Computed properties of NbW4C5 (P-6m2)

NbW4C5 was built from NbW4N5 (P-6m2; itself made from WN by substitution) by replacing N by C.

Method
The geometry is from PBEsol (VASP, 520 eV cutoff) under symmetry constraints. Values from the machine-learned potential SevenNet-l3i5 follow a separate relaxation.

Computing times, on virtual CPUs of a shared server
Method | k-points | One run
PBEsol (VASP) | 13×13×2 | 2.5 min on 2 CPUs
SevenNet-l3i5 | n/a | 1.7 s on 1 CPU
One run is the wall time to compute the 10-atom cell from scratch, at fixed geometry with those k-points, plus any analysis of its bands, orbitals and charges, which differs between methods.

The density of states is a broadened average over interpolated bands, and can be 20% or more from the value at the Fermi level itself. The formation energy's elemental references include diamond-cubic C.

Structure
{"space_group": "P-6m2 (No. 187)", "abc_angstrom": [2.921, 2.921, 14.198], "angles": [90, 90, 120], "sites": [["C", "2i", 0.6667, 0.3333, 0.3018], ["C", "2i", 0.6667, 0.3333, 0.1054], ["C", "1f", 0.6667, 0.3333, 0.5], ["Nb", "1a", 0, 0, 0], ["W", "2g", 0, 0, 0.2012], ["W", "2g", 0, 0, 0.4004]]}

Stability
At 0 K, SevenNet-l3i5 finds no imaginary vibration in a supercell of 40 atoms.

Properties
Property | Method and value
Formation energy (eV/atom) | PBEsol gives −0.233, SevenNet-l3i5 gives −0.164
Volume per atom (Å³) | PBEsol gives 10.49, SevenNet-l3i5 gives 10.68
Bulk modulus (GPa) | SevenNet-l3i5 gives 336
Density of states at E_F (states/eV per atom) | PBEsol gives 0.26

It has no band gap in PBEsol, and the states at the Fermi level are mainly W d and Nb d.